Relaxed structures from a DFT study of Si on O's site in HfO2 (Pca21)

They can include metastable forms and reference structures, such as a clean host or a free molecule. Learned potentials proposed many of the starting structures, and made any amorphous part.

A periodic cell (Hf32O63Si, charge +5, atomic moments summing to 0.5 μB), relaxed in r2SCAN:
96
Lattice="10.4923 0 0 5.2462 -10.0601 0 5.2462 0 -10.1175" pbc="T T T"
Hf 15.927 -8.959 -10.085
Hf 15.96 -3.782 -10.065
Hf 10.529 -3.684 -10.065
Hf 13.237 -1.239 -10.102
Hf 13.722 -6.244 -10.033
Si 11.037 -6.476 -9.85
O 9.758 -5.516 -9.059
O 14.529 -9.99 -8.821
O 19.694 -9.908 -8.805
O 12.137 -5.486 -8.824
O 17.412 -5.136 -8.752
O 14.758 -4.944 -8.784
O 11.867 -0.271 -8.813
O 6.621 -0.141 -8.841
O 10.967 -7.725 -8.562
O 8.702 -2.424 -8.499
O 16.616 -7.815 -8.407
O 14.03 -7.365 -8.313
O 11.194 -2.98 -8.289
O 5.982 -2.783 -8.283
O 13.832 -2.251 -8.335
Hf 12.967 -8.921 -7.586
Hf 10.317 -1.243 -7.565
Hf 18.107 -8.974 -7.527
Hf 12.968 -3.882 -7.55
Hf 5.016 -1.188 -7.511
Hf 15.664 -6.285 -7.424
Hf 7.631 -3.743 -7.404
Hf 10.416 -6.348 -7.145
O 9.043 -4.928 -6.412
O 9.027 -9.871 -6.278
O 14.263 -9.86 -6.317
O 14.273 -4.875 -6.292
O 11.632 -0.159 -6.31
O 6.435 -0.147 -6.31
O 6.391 -5.154 -6.192
O 11.679 -5.107 -6.246
O 12.119 -7.664 -6.098
O 17.513 -7.806 -5.846
O 12.342 -2.788 -5.841
O 4.477 -2.164 -5.764
O 9.647 -2.21 -5.846
O 14.908 -7.24 -5.726
O 7.065 -2.797 -5.7
O 9.618 -7.259 -5.577
Hf 10.606 -8.944 -5
Hf 15.863 -8.885 -4.998
Hf 7.922 -6.182 -4.978
Hf 13.218 -6.181 -5.031
Hf 5.327 -3.803 -4.963
Hf 10.615 -3.78 -5.018
Hf 13.219 -1.178 -5.018
Hf 7.989 -1.129 -5.016
O 14.48 -9.881 -3.777
O 9.209 -9.825 -3.752
O 11.847 -5.194 -3.76
O 9.212 -4.808 -3.829
O 14.441 -4.832 -3.784
O 6.594 -0.178 -3.782
O 11.868 -0.148 -3.781
O 6.584 -5.201 -3.652
O 11.226 -7.853 -3.326
O 11.174 -2.81 -3.29
O 3.305 -2.176 -3.274
O 5.931 -7.86 -3.225
O 8.511 -7.15 -3.163
O 13.79 -7.214 -3.248
O 5.917 -2.842 -3.186
O 8.549 -2.175 -3.234
Hf 4.991 -6.179 -2.599
Hf 10.312 -6.176 -2.59
Hf 7.685 -8.867 -2.533
Hf 12.899 -8.889 -2.505
Hf 7.686 -3.809 -2.498
Hf 12.898 -3.836 -2.512
Hf 10.294 -1.172 -2.526
Hf 5.02 -1.146 -2.534
O 14.283 -9.913 -1.25
O 9.081 -4.815 -1.253
O 1.207 -0.15 -1.273
O 9.017 -9.819 -1.219
O 11.643 -5.23 -1.202
O 3.715 -4.848 -1.234
O 6.422 -0.218 -1.247
O 6.195 -5.342 -1.02
O 9.881 -7.3 -0.825
O 1.864 -2.804 -0.766
O 4.468 -2.124 -0.791
O 12.443 -7.935 -0.723
O 4.565 -7.264 -0.69
O 7.074 -2.929 -0.677
O 9.754 -2.165 -0.709
O 7.01 -7.643 -0.471
Hf 5.29 -9.138 -0.004
Hf 13.163 -6.195 -0.027
Hf 2.77 -1.162 -0.003

A periodic cell (Hf32O63Si, charge -2), relaxed in r2SCAN:
96
Lattice="10.4923 0 0 5.2462 -10.0601 0 5.2462 0 -10.1175" pbc="T T T"
Hf 15.897 -8.863 -10.106
Hf 15.87 -3.84 -10.072
Hf 13.284 -1.186 -10.061
Hf 8.046 -1.148 -10.098
O 11.846 -5.218 -8.965
O 9.18 -4.731 -8.951
O 14.536 -9.885 -8.868
O 19.784 -9.854 -8.852
O 6.664 -0.2 -8.859
O 11.917 -0.153 -8.852
O 17.107 -5.229 -8.837
O 14.493 -4.874 -8.849
O 11.21 -7.952 -8.355
O 8.411 -7.212 -8.388
O 13.821 -7.24 -8.372
O 11.217 -2.811 -8.402
O 16.398 -7.897 -8.305
O 5.916 -2.88 -8.27
O 13.819 -2.162 -8.308
O 8.562 -2.146 -8.296
Hf 10.193 -6.268 -7.945
Hf 18.183 -8.882 -7.55
Hf 15.563 -6.188 -7.589
Hf 7.695 -3.862 -7.6
Hf 5.037 -1.196 -7.577
Hf 10.324 -1.183 -7.604
Hf 12.943 -8.864 -7.544
Hf 12.869 -3.946 -7.491
O 8.955 -4.877 -6.381
O 9.04 -9.947 -6.347
O 14.34 -9.882 -6.349
O 6.456 -5.253 -6.325
O 14.45 -4.774 -6.285
O 6.437 -0.219 -6.34
O 11.68 -0.182 -6.334
Si 11.555 -5.612 -6.138
O 9.607 -7.429 -5.955
O 17.598 -7.903 -5.771
O 15.052 -7.25 -5.828
O 7.172 -2.854 -5.772
O 12.385 -2.765 -5.783
O 9.748 -2.138 -5.831
O 4.564 -2.161 -5.738
O 12.522 -8.083 -5.629
Hf 10.676 -8.868 -5.085
Hf 15.913 -8.922 -5.069
Hf 8.078 -6.222 -5.117
Hf 5.46 -3.864 -5.066
Hf 8.027 -1.15 -5.085
Hf 13.304 -1.172 -5.052
Hf 13.523 -6.229 -4.899
Hf 10.634 -3.712 -4.927
O 14.509 -9.861 -3.801
O 9.298 -9.847 -3.797
O 6.716 -5.227 -3.812
O 9.287 -4.827 -3.776
O 6.646 -0.233 -3.778
O 11.908 -0.175 -3.802
O 14.654 -4.851 -3.74
O 12.045 -5.145 -3.555
O 5.966 -7.894 -3.253
O 11.213 -7.875 -3.265
O 8.625 -7.199 -3.279
O 3.361 -2.152 -3.256
O 8.622 -2.179 -3.295
O 5.979 -2.853 -3.231
O 13.886 -7.235 -3.071
O 11.247 -2.783 -3.126
Hf 7.729 -8.862 -2.556
Hf 10.379 -6.163 -2.551
Hf 7.718 -3.855 -2.562
Hf 12.912 -8.911 -2.526
Hf 5.143 -6.215 -2.471
Hf 5.091 -1.158 -2.544
Hf 10.306 -1.131 -2.507
Hf 12.99 -3.788 -2.433
O 9.079 -9.85 -1.271
O 14.32 -9.852 -1.256
O 6.491 -5.182 -1.302
O 3.851 -4.862 -1.28
O 9.089 -4.814 -1.264
O 1.231 -0.19 -1.275
O 6.44 -0.173 -1.254
O 11.669 -5.193 -1.176
O 7.156 -7.86 -0.776
O 9.794 -7.19 -0.754
O 7.175 -2.822 -0.764
O 4.517 -2.167 -0.757
O 12.383 -7.876 -0.75
O 9.792 -2.139 -0.705
O 4.583 -7.148 -0.582
O 1.918 -2.86 -0.621
Hf 13.213 -6.175 -0.052
Hf 5.435 -8.916 -0.004
Hf 8.059 -6.195 -0.018
Hf 5.439 -3.817 -0.033

A periodic cell (Hf32O63Si), relaxed in r2SCAN:
96
Lattice="10.4923 0 0 5.2462 -10.0601 0 5.2462 0 -10.1175" pbc="T T T"
Hf 10.685 -8.9 -10.099
Hf 15.878 -3.84 -10.086
Hf 8.033 -1.154 -10.106
Hf 13.265 -1.183 -10.09
O 9.18 -4.732 -8.971
O 14.512 -9.862 -8.884
O 19.757 -9.892 -8.862
O 11.858 -5.199 -8.913
O 6.651 -0.194 -8.858
O 11.882 -0.176 -8.874
O 17.1 -5.238 -8.815
O 14.48 -4.837 -8.84
O 8.46 -7.235 -8.366
O 11.192 -2.824 -8.393
O 11.205 -7.942 -8.321
O 16.398 -7.901 -8.306
O 13.799 -7.21 -8.34
O 5.892 -2.858 -8.291
O 13.761 -2.195 -8.275
O 8.553 -2.137 -8.312
Hf 10.21 -6.219 -7.984
Hf 12.962 -8.874 -7.563
Hf 18.169 -8.905 -7.608
Hf 15.536 -6.194 -7.586
Hf 7.658 -3.842 -7.602
Hf 5.055 -1.174 -7.596
Hf 10.304 -1.165 -7.637
Hf 12.857 -3.88 -7.536
O 8.852 -4.993 -6.472
O 14.37 -9.878 -6.364
O 9.113 -9.816 -6.331
O 6.339 -5.203 -6.295
O 14.253 -4.853 -6.274
O 6.455 -0.233 -6.343
O 11.73 -0.216 -6.342
Si 11.278 -5.687 -5.881
O 9.728 -2.141 -5.889
O 7.237 -7.899 -5.794
O 15.097 -7.263 -5.811
O 10.051 -7.035 -5.811
O 7.151 -2.852 -5.775
O 4.515 -2.166 -5.804
O 12.341 -2.882 -5.732
O 12.563 -8.095 -5.64
Hf 10.727 -8.903 -5.06
Hf 15.95 -8.929 -5.073
Hf 8.004 -6.176 -5.081
Hf 13.318 -1.17 -5.078
Hf 8.034 -1.147 -5.112
Hf 5.4 -3.841 -5.048
Hf 13.494 -6.308 -4.88
Hf 10.554 -3.531 -4.751
O 9.305 -9.881 -3.819
O 14.528 -9.868 -3.813
O 6.718 -5.212 -3.795
O 9.284 -4.85 -3.779
O 6.654 -0.216 -3.802
O 11.926 -0.196 -3.802
O 14.665 -4.886 -3.739
O 12.059 -5.174 -3.541
O 8.714 -2.248 -3.387
O 5.994 -7.891 -3.282
O 11.237 -7.877 -3.263
O 8.65 -7.227 -3.311
O 6.001 -2.837 -3.253
O 3.38 -2.191 -3.313
O 13.906 -7.25 -3.058
O 11.279 -2.774 -3.013
Hf 7.74 -8.862 -2.555
Hf 7.72 -3.851 -2.554
Hf 12.924 -8.912 -2.518
Hf 5.153 -6.23 -2.456
Hf 10.374 -6.179 -2.528
Hf 5.082 -1.167 -2.547
Hf 10.317 -1.087 -2.474
Hf 13.021 -3.816 -2.427
O 9.089 -9.858 -1.288
O 14.327 -9.852 -1.258
O 6.498 -5.184 -1.28
O 3.862 -4.879 -1.277
O 9.095 -4.819 -1.268
O 1.234 -0.175 -1.264
O 6.455 -0.19 -1.271
O 11.677 -5.211 -1.166
O 7.153 -7.852 -0.775
O 7.167 -2.822 -0.776
O 4.506 -2.175 -0.781
O 12.387 -7.892 -0.737
O 9.781 -7.19 -0.743
O 9.77 -2.137 -0.697
O 4.588 -7.143 -0.559
O 1.933 -2.877 -0.602
Hf 10.647 -8.872 -0.007
Hf 8.059 -6.186 -0.011
Hf 13.203 -6.181 -0.035
Hf 5.422 -3.812 -0.047

A periodic cell (Hf32O63Si, charge +2), relaxed in r2SCAN:
96
Lattice="10.4923 0 0 5.2462 -10.0601 0 5.2462 0 -10.1175" pbc="T T T"
Hf 10.675 -8.861 -10.058
Hf 13.269 -6.169 -10.064
Hf 10.668 -3.794 -10.113
Hf 8.021 -1.173 -10.112
Hf 13.265 -1.166 -10.1
O 9.208 -4.771 -8.953
O 19.757 -9.884 -8.855
O 14.501 -9.842 -8.88
O 17.11 -5.227 -8.895
O 14.495 -4.806 -8.867
O 11.88 -0.176 -8.871
O 6.653 -0.163 -8.846
O 11.85 -5.206 -8.732
O 8.551 -7.224 -8.366
O 5.91 -2.841 -8.361
O 16.45 -7.886 -8.321
O 13.802 -7.186 -8.283
O 11.208 -2.825 -8.344
O 8.559 -2.151 -8.336
O 13.775 -2.161 -8.269
O 11.176 -7.889 -8.229
Hf 10.155 -6.16 -7.807
Hf 10.3 -1.14 -7.659
Hf 12.961 -8.874 -7.565
Hf 18.183 -8.909 -7.607
Hf 15.568 -6.175 -7.642
Hf 7.637 -3.828 -7.619
Hf 5.074 -1.164 -7.607
Hf 12.923 -3.797 -7.506
O 8.816 -5.062 -6.501
O 14.377 -9.861 -6.36
O 9.14 -9.809 -6.32
O 6.336 -5.197 -6.307
O 14.279 -4.88 -6.304
O 6.468 -0.239 -6.333
O 11.755 -0.236 -6.34
O 15.185 -7.301 -5.859
O 9.698 -2.116 -5.933
O 7.278 -7.922 -5.785
O 7.139 -2.856 -5.797
O 4.489 -2.191 -5.829
O 12.313 -2.914 -5.681
O 12.571 -8.105 -5.582
O 10.129 -6.972 -5.611
Si 11.324 -5.707 -5.545
Hf 15.977 -8.977 -5.059
Hf 13.321 -1.177 -5.067
Hf 8.02 -1.128 -5.123
Hf 10.724 -8.959 -5.017
Hf 13.648 -6.413 -4.973
Hf 7.937 -6.179 -5.043
Hf 5.393 -3.831 -5.047
Hf 10.426 -3.452 -4.734
O 11.841 -5.295 -3.941
O 9.288 -9.91 -3.804
O 14.522 -9.893 -3.807
O 6.658 -5.22 -3.759
O 9.236 -4.885 -3.812
O 14.586 -4.893 -3.766
O 6.65 -0.233 -3.789
O 11.916 -0.225 -3.783
O 8.752 -2.314 -3.453
O 5.967 -7.9 -3.274
O 8.578 -7.242 -3.271
O 5.997 -2.841 -3.253
O 3.377 -2.222 -3.288
O 11.186 -7.931 -3.193
O 13.879 -7.222 -3.079
O 11.268 -2.812 -3.036
Hf 7.702 -8.889 -2.511
Hf 12.922 -8.907 -2.51
Hf 10.253 -6.266 -2.494
Hf 7.697 -3.853 -2.529
Hf 13.002 -3.874 -2.532
Hf 5.077 -1.178 -2.513
Hf 10.317 -1.087 -2.451
Hf 5.143 -6.225 -2.435
O 11.715 -5.231 -1.359
O 9.075 -9.87 -1.277
O 14.323 -9.856 -1.256
O 3.851 -4.837 -1.295
O 9.08 -4.841 -1.275
O 6.462 -0.19 -1.264
O 6.481 -5.189 -1.201
O 1.208 -0.164 -1.24
O 7.168 -2.822 -0.767
O 12.395 -7.892 -0.724
O 7.143 -7.85 -0.724
O 9.753 -7.182 -0.689
O 1.955 -2.894 -0.696
O 4.537 -2.152 -0.726
O 9.757 -2.156 -0.721
O 4.572 -7.143 -0.602
Hf 13.232 -6.18 -0.073
Hf 10.656 -8.878 0
Hf 10.654 -3.851 -0.044

A periodic cell (Hf32O63Si, charge +4), relaxed in r2SCAN:
96
Lattice="10.4923 0 0 5.2462 -10.0601 0 5.2462 0 -10.1175" pbc="T T T"
Hf 15.911 -8.869 -10.09
Hf 10.664 -8.812 -10.082
Hf 15.933 -3.855 -10.1
Hf 10.652 -3.821 -10.087
O 14.503 -9.865 -8.853
O 9.219 -4.788 -8.851
O 6.62 -0.19 -8.863
O 19.789 -9.828 -8.827
O 12.064 -5.233 -8.754
O 17.166 -5.225 -8.827
O 14.601 -4.839 -8.79
O 11.885 -0.19 -8.849
O 8.453 -7.309 -8.434
O 5.965 -2.805 -8.358
O 13.852 -2.093 -8.37
O 16.332 -7.907 -8.265
O 11.21 -2.871 -8.286
O 8.561 -2.144 -8.293
O 11.231 -7.758 -8.225
O 13.648 -7.192 -8.232
Hf 12.977 -9.099 -7.613
Hf 18.146 -8.945 -7.567
Hf 7.609 -3.794 -7.563
Hf 12.981 -3.653 -7.592
Hf 5.069 -1.151 -7.605
Hf 10.308 -1.175 -7.584
Hf 9.865 -6.221 -7.514
Hf 15.551 -6.228 -7.492
Si 12.357 -6.411 -7.32
O 13.581 -5.379 -6.528
O 9.057 -9.943 -6.303
O 14.328 -9.878 -6.304
O 6.216 -5.083 -6.265
O 8.935 -4.876 -6.251
O 11.698 -0.226 -6.3
O 6.445 -0.146 -6.314
O 12.439 -7.743 -6.026
O 4.396 -2.376 -5.942
O 7.121 -7.844 -5.83
O 9.661 -7.258 -5.751
O 12.332 -2.951 -5.784
O 7.127 -2.769 -5.759
O 9.753 -2.159 -5.795
O 15.026 -7.211 -5.649
Hf 10.625 -8.894 -5.064
Hf 15.945 -8.881 -5.025
Hf 13.258 -1.205 -5.047
Hf 8.059 -1.144 -5.004
Hf 7.968 -6.253 -4.902
Hf 5.478 -3.719 -4.883
Hf 10.57 -3.733 -4.917
Hf 13.281 -6.433 -4.66
O 11.915 -5.118 -3.89
O 14.563 -4.915 -3.88
O 9.307 -9.857 -3.797
O 14.54 -9.834 -3.764
O 11.941 -0.177 -3.77
O 6.645 -0.14 -3.784
O 6.718 -5.138 -3.692
O 9.309 -4.855 -3.732
O 11.463 -7.689 -3.517
O 6.064 -7.813 -3.281
O 3.424 -2.21 -3.324
O 8.643 -2.167 -3.273
O 8.678 -7.232 -3.207
O 6.031 -2.78 -3.174
O 11.237 -2.784 -3.248
O 13.962 -7.243 -2.991
Hf 7.712 -8.888 -2.485
Hf 12.956 -8.936 -2.457
Hf 5.185 -6.168 -2.451
Hf 10.375 -6.191 -2.528
Hf 12.98 -3.821 -2.539
Hf 5.08 -1.122 -2.487
Hf 10.359 -1.113 -2.48
Hf 7.767 -3.787 -2.436
O 9.1 -9.874 -1.254
O 11.75 -5.201 -1.304
O 3.885 -4.791 -1.309
O 6.483 -0.168 -1.257
O 14.369 -9.819 -1.235
O 6.521 -5.182 -1.174
O 9.15 -4.814 -1.243
O 1.226 -0.132 -1.239
O 12.355 -7.856 -0.764
O 1.927 -2.839 -0.767
O 7.174 -7.842 -0.707
O 9.796 -7.192 -0.722
O 7.176 -2.829 -0.66
O 4.547 -2.163 -0.705
O 9.786 -2.164 -0.741
O 4.592 -7.111 -0.627
Hf 8.094 -6.155 -0.062
Hf 13.263 -6.163 -0.061
Hf 2.787 -1.191 -0.004
Hf 8.071 -1.126 -0.008

A periodic cell (Hf32O63Si, charge -1, atomic moments summing to 0.7 μB), relaxed in r2SCAN:
96
Lattice="10.4923 0 0 5.2462 -10.0601 0 5.2462 0 -10.1175" pbc="T T T"
Hf 15.874 -3.842 -10.081
Hf 8.036 -1.156 -10.11
Hf 13.275 -1.19 -10.077
O 9.174 -4.733 -8.958
O 14.514 -9.87 -8.877
O 19.762 -9.872 -8.861
O 11.849 -5.211 -8.947
O 6.651 -0.206 -8.866
O 11.887 -0.174 -8.869
O 17.102 -5.234 -8.834
O 14.485 -4.856 -8.847
O 8.421 -7.217 -8.355
O 11.2 -2.824 -8.389
O 11.207 -7.965 -8.348
O 16.392 -7.906 -8.306
O 13.804 -7.219 -8.344
O 5.906 -2.871 -8.282
O 13.786 -2.175 -8.281
O 8.555 -2.141 -8.303
Hf 10.206 -6.268 -8.001
Hf 12.952 -8.876 -7.558
Hf 18.165 -8.906 -7.589
Hf 15.556 -6.189 -7.593
Hf 7.683 -3.855 -7.597
Hf 5.044 -1.187 -7.586
Hf 10.309 -1.171 -7.625
Hf 12.857 -3.919 -7.503
O 14.357 -9.869 -6.358
O 8.937 -4.861 -6.376
O 9.08 -9.866 -6.338
O 6.423 -5.232 -6.321
O 14.377 -4.81 -6.281
O 6.449 -0.22 -6.346
O 11.707 -0.198 -6.344
Si 11.458 -5.646 -6.076
O 9.837 -7.216 -5.85
O 9.744 -2.117 -5.85
O 7.189 -7.907 -5.781
O 15.089 -7.249 -5.815
O 7.156 -2.841 -5.775
O 12.372 -2.808 -5.751
O 4.544 -2.157 -5.766
O 12.543 -8.083 -5.623
Hf 10.698 -8.882 -5.071
Hf 15.941 -8.924 -5.072
Hf 8.065 -6.198 -5.104
Hf 5.44 -3.857 -5.064
Hf 13.314 -1.165 -5.066
Hf 8.026 -1.14 -5.096
Hf 13.521 -6.274 -4.896
Hf 10.583 -3.639 -4.881
O 9.299 -9.862 -3.804
O 14.521 -9.862 -3.811
O 6.723 -5.218 -3.811
O 9.3 -4.841 -3.774
O 6.648 -0.229 -3.788
O 11.916 -0.185 -3.807
O 14.657 -4.871 -3.745
O 12.038 -5.178 -3.577
O 5.977 -7.893 -3.264
O 11.22 -7.884 -3.251
O 8.626 -7.205 -3.276
O 3.362 -2.171 -3.277
O 8.645 -2.201 -3.328
O 5.98 -2.853 -3.239
O 13.893 -7.239 -3.064
O 11.245 -2.793 -3.102
Hf 7.732 -8.864 -2.556
Hf 7.718 -3.854 -2.558
Hf 12.918 -8.914 -2.524
Hf 5.148 -6.221 -2.464
Hf 10.374 -6.177 -2.538
Hf 12.992 -3.813 -2.451
Hf 5.085 -1.167 -2.546
Hf 10.308 -1.122 -2.504
O 9.083 -9.855 -1.279
O 14.324 -9.857 -1.262
O 6.491 -5.185 -1.294
O 3.849 -4.868 -1.283
O 9.09 -4.818 -1.265
O 1.231 -0.191 -1.279
O 6.449 -0.184 -1.265
O 11.675 -5.203 -1.182
O 7.153 -7.862 -0.771
O 7.168 -2.827 -0.766
O 4.515 -2.165 -0.76
O 12.388 -7.889 -0.737
O 9.789 -7.19 -0.739
O 9.781 -2.142 -0.702
O 4.584 -7.145 -0.561
O 1.921 -2.869 -0.632
Hf 5.435 -8.922 -0.005
Hf 10.646 -8.873 -0.002
Hf 8.059 -6.193 -0.016
Hf 13.205 -6.178 -0.046
Hf 5.427 -3.814 -0.04

A periodic cell (Hf32O63Si, charge +1, atomic moments summing to 0.8 μB), relaxed in r2SCAN:
96
Lattice="10.4923 0 0 5.2462 -10.0601 0 5.2462 0 -10.1175" pbc="T T T"
Hf 10.682 -8.875 -10.073
Hf 13.294 -6.169 -10.095
Hf 13.268 -1.174 -10.097
O 9.203 -4.747 -8.975
O 19.762 -9.893 -8.858
O 14.506 -9.844 -8.886
O 17.113 -5.23 -8.878
O 14.5 -4.811 -8.867
O 6.658 -0.176 -8.853
O 11.885 -0.176 -8.876
O 11.868 -5.194 -8.805
O 8.508 -7.236 -8.368
O 11.206 -2.824 -8.36
O 11.187 -7.916 -8.264
O 16.429 -7.893 -8.319
O 13.801 -7.184 -8.303
O 5.909 -2.846 -8.341
O 13.772 -2.172 -8.26
O 8.56 -2.141 -8.333
Hf 10.196 -6.177 -7.881
Hf 10.303 -1.142 -7.658
Hf 12.964 -8.87 -7.572
Hf 18.182 -8.903 -7.612
Hf 15.566 -6.177 -7.633
Hf 7.657 -3.837 -7.622
Hf 5.077 -1.166 -7.604
Hf 12.902 -3.82 -7.507
O 8.835 -5.065 -6.523
O 14.376 -9.858 -6.364
O 9.139 -9.799 -6.324
O 6.349 -5.197 -6.313
O 14.294 -4.857 -6.304
O 6.47 -0.23 -6.339
O 11.746 -0.223 -6.341
O 15.157 -7.282 -5.854
O 9.7 -2.119 -5.935
O 7.269 -7.914 -5.783
O 7.151 -2.856 -5.794
O 4.51 -2.171 -5.814
Si 11.299 -5.641 -5.682
O 12.327 -2.875 -5.689
O 12.564 -8.084 -5.616
O 10.112 -6.963 -5.588
Hf 15.968 -8.954 -5.068
Hf 7.973 -6.175 -5.064
Hf 5.404 -3.834 -5.057
Hf 13.329 -1.161 -5.068
Hf 8.024 -1.128 -5.125
Hf 10.729 -8.924 -5.027
Hf 13.594 -6.367 -4.965
Hf 10.475 -3.442 -4.728
O 9.291 -9.893 -3.807
O 14.522 -9.877 -3.813
O 11.875 -5.272 -3.839
O 6.669 -5.219 -3.783
O 9.236 -4.855 -3.813
O 14.601 -4.883 -3.768
O 6.653 -0.223 -3.798
O 11.915 -0.217 -3.789
O 8.742 -2.283 -3.431
O 5.968 -7.901 -3.273
O 8.586 -7.223 -3.263
O 6.001 -2.84 -3.257
O 3.374 -2.215 -3.289
O 11.195 -7.929 -3.195
O 13.876 -7.219 -3.08
O 11.272 -2.807 -2.996
Hf 7.713 -8.877 -2.522
Hf 12.924 -8.904 -2.513
Hf 5.143 -6.224 -2.454
Hf 10.29 -6.23 -2.529
Hf 7.706 -3.855 -2.549
Hf 12.996 -3.891 -2.531
Hf 5.077 -1.175 -2.528
Hf 10.317 -1.082 -2.458
O 9.082 -9.867 -1.284
O 14.327 -9.856 -1.259
O 11.714 -5.233 -1.306
O 3.86 -4.849 -1.303
O 9.097 -4.827 -1.283
O 6.464 -0.194 -1.271
O 6.494 -5.191 -1.24
O 1.219 -0.167 -1.249
O 7.179 -2.826 -0.773
O 7.154 -7.854 -0.733
O 12.403 -7.899 -0.722
O 9.773 -7.18 -0.71
O 1.963 -2.901 -0.668
O 4.542 -2.152 -0.738
O 9.769 -2.144 -0.705
O 4.583 -7.146 -0.601
Hf 13.235 -6.184 -0.061
Hf 10.657 -8.873 -0.009
Hf 5.43 -3.801 -0.02
Hf 10.661 -3.846 -0.03
Hf 2.782 -1.175 0.001

A periodic cell (Hf32O63Si, charge +3, atomic moments summing to 0.7 μB), relaxed in r2SCAN:
96
Lattice="10.4923 0 0 5.2462 -10.0601 0 5.2462 0 -10.1175" pbc="T T T"
Hf 10.664 -8.885 -10.078
Hf 15.91 -8.875 -10.116
Hf 13.287 -6.197 -10.084
Hf 13.272 -1.159 -10.097
Hf 8.025 -1.102 -10.071
O 14.496 -9.828 -8.862
O 17.089 -5.229 -8.929
O 14.488 -4.815 -8.855
O 9.164 -4.712 -8.945
O 11.882 -0.174 -8.861
O 19.76 -9.88 -8.844
O 11.848 -5.18 -8.807
O 6.648 -0.159 -8.833
O 11.205 -2.81 -8.364
O 11.178 -7.878 -8.269
O 16.426 -7.897 -8.3
O 8.485 -7.184 -8.317
O 13.806 -7.165 -8.272
O 5.912 -2.863 -8.303
O 13.792 -2.169 -8.267
O 8.575 -2.119 -8.31
Hf 10.162 -6.14 -7.886
Hf 12.943 -8.851 -7.6
Hf 18.17 -8.896 -7.585
Hf 15.594 -6.175 -7.634
Hf 7.673 -3.83 -7.632
Hf 12.948 -3.828 -7.559
Hf 5.076 -1.171 -7.585
Hf 10.315 -1.14 -7.627
O 9.085 -4.872 -6.377
O 9.085 -9.86 -6.311
O 14.318 -9.792 -6.323
O 6.485 -5.21 -6.347
O 14.418 -4.787 -6.306
O 11.721 -0.222 -6.33
O 6.471 -0.143 -6.32
O 9.774 -2.077 -5.854
O 7.232 -7.917 -5.751
O 15.152 -7.249 -5.815
O 7.173 -2.823 -5.82
O 4.522 -2.151 -5.783
Si 11.423 -6.304 -5.729
O 12.296 -3.013 -5.749
O 12.355 -7.765 -5.638
O 9.922 -7.164 -5.633
Hf 7.996 -6.175 -5.064
Hf 5.478 -3.798 -5.067
Hf 13.262 -1.228 -5.095
Hf 8.05 -1.126 -5.105
Hf 10.613 -9.041 -4.984
Hf 15.962 -8.95 -5.037
Hf 13.768 -6.183 -4.892
Hf 10.442 -3.582 -4.775
O 11.601 -5.516 -4.24
O 9.239 -9.906 -3.789
O 14.506 -9.887 -3.788
O 6.65 -5.228 -3.789
O 9.205 -4.884 -3.765
O 6.656 -0.224 -3.802
O 11.89 -0.24 -3.789
O 14.589 -4.758 -3.695
O 8.796 -2.339 -3.46
O 6.037 -2.813 -3.276
O 3.367 -2.145 -3.333
O 11.148 -7.988 -3.167
O 5.943 -7.928 -3.223
O 8.55 -7.227 -3.239
O 13.855 -7.185 -3.072
O 11.314 -2.901 -3.109
Hf 7.691 -8.897 -2.512
Hf 12.923 -8.897 -2.505
Hf 10.27 -6.269 -2.519
Hf 7.702 -3.87 -2.531
Hf 5.087 -1.165 -2.532
Hf 10.322 -1.134 -2.479
Hf 5.148 -6.23 -2.423
Hf 13.152 -3.637 -2.254
O 11.761 -5.179 -1.437
O 9.104 -9.88 -1.258
O 14.335 -9.872 -1.261
O 9.09 -4.845 -1.259
O 6.461 -0.213 -1.256
O 6.503 -5.199 -1.23
O 3.893 -4.901 -1.24
O 1.223 -0.2 -1.241
O 4.377 -2.31 -0.907
O 7.136 -2.811 -0.765
O 7.163 -7.886 -0.706
O 12.401 -7.908 -0.718
O 9.787 -7.17 -0.675
O 9.746 -2.178 -0.739
O 4.579 -7.153 -0.564
O 1.889 -2.833 -0.575
Hf 13.215 -6.2 -0.072
Hf 10.619 -3.874 -0.032
Hf 5.446 -3.81 -0.011
